Relaxed structures: Pt5P2

Films of Pt5P2 with (001) faces were cut to different thicknesses. Each has the bulk's composition, and bare surfaces. The in-plane lattice was held at the bulk's, and all atoms relaxed.

The (001) surface of Pt5P2 (C2/c), 3.7 Å film, relaxed in r2SCAN:
7
Lattice="6.0705 0.0062 0 -2.4167 4.8415 0 0 0 16.192" pbc="T T F"
Pt 3.463 2.997 6.529
P 3.079 0.973 7.206
Pt -0.795 4.346 7.962
Pt 4.98 0.18 8.096
Pt 1.469 2.452 8.23
P -0.581 2.17 8.986
Pt 3.641 3.086 9.664

The (001) surface of Pt5P2 (C2/c), 3.7 Å film, relaxed in PBEsol:
7
Lattice="6.0201 0.0002 0 -2.4014 4.8109 0 0 0 16.192" pbc="T T F"
Pt 3.475 2.994 6.547
P 3.068 0.968 7.182
Pt -0.779 4.336 8
Pt 4.946 0.159 8.096
Pt 1.43 2.435 8.192
P -0.592 2.146 9.01
Pt 3.565 3.039 9.645

The (001) surface of Pt5P2 (C2/c), 7.3 Å film, relaxed in r2SCAN:
14
Lattice="6.0705 0.0062 0 -2.4167 4.8415 0 0 0 19.8604" pbc="T T F"
Pt 2.463 2.151 7.017
Pt -1.062 3.36 7.301
P 2.987 0.077 7.536
Pt 2.804 4.661 7.923
P 0.345 1.783 7.967
Pt 1.92 2.531 9.665
Pt 3.146 0.152 9.822
Pt -1.634 3.626 10.038
Pt -0.408 1.248 10.195
P 1.166 1.995 11.894
Pt 2.361 3.965 11.937
P -1.476 3.702 12.325
Pt 2.574 0.419 12.56
Pt 5.119 1.634 12.844

The (001) surface of Pt5P2 (C2/c), 7.3 Å film, relaxed in PBEsol:
14
Lattice="6.0201 0.0002 0 -2.4014 4.8109 0 0 0 19.8604" pbc="T T F"
Pt 2.441 2.152 7.019
Pt -1.101 3.332 7.31
P 2.924 0.073 7.553
P 0.334 1.78 7.971
Pt 2.745 4.637 7.962
Pt 1.901 2.519 9.647
Pt 3.109 0.158 9.845
Pt -1.614 3.593 10.016
Pt -0.405 1.233 10.213
P 1.162 1.971 11.89
Pt 2.369 3.925 11.899
P -1.428 3.678 12.308
Pt 2.596 0.419 12.55
Pt 5.074 1.599 12.841

The (001) surface of Pt5P2 (C2/c), 11.0 Å film, relaxed in r2SCAN:
21
Lattice="6.0705 0.0062 0 -2.4167 4.8415 0 0 0 23.5287" pbc="T T F"
Pt 2.769 2.764 6.716
Pt -1.032 4.119 7.118
P 2.938 0.81 7.734
Pt 5.121 0.241 8.045
P -0.217 2.374 8.312
Pt 1.861 2.59 9.263
Pt -1.568 3.587 9.804
Pt 3.185 0.232 10.081
Pt -0.321 1.212 10.664
P 1.807 1.491 11.487
Pt 2.56 3.689 11.764
P -1.301 2.963 12.042
Pt 0.2 4.496 12.865
Pt 4.947 1.111 13.447
Pt 1.469 2.079 13.725
Pt 3.858 3.586 14.266
P 1.626 0.271 15.216
Pt 1.359 4.411 15.484
P 4.633 1.657 15.795
Pt 0.721 1.97 16.41
Pt 3.174 2.966 16.813

The (001) surface of Pt5P2 (C2/c), 11.0 Å film, relaxed in PBEsol:
21
Lattice="6.0201 0.0002 0 -2.4014 4.8109 0 0 0 23.5287" pbc="T T F"
Pt 2.667 2.734 6.75
Pt -1.074 4.086 7.116
P 2.877 0.784 7.758
Pt 5.056 0.216 8.074
P -0.216 2.351 8.278
Pt 1.83 2.559 9.305
Pt -1.568 3.557 9.788
Pt 3.149 0.211 10.096
Pt -0.321 1.201 10.638
P 1.787 1.464 11.513
Pt 2.532 3.666 11.764
P -1.279 2.938 12.015
Pt 0.198 4.465 12.891
Pt 4.923 1.096 13.433
Pt 1.466 2.066 13.741
Pt 3.839 3.562 14.224
P 1.616 0.261 15.251
Pt 1.371 4.387 15.455
P 4.628 1.658 15.771
Pt 0.746 1.99 16.412
Pt 3.196 2.998 16.779
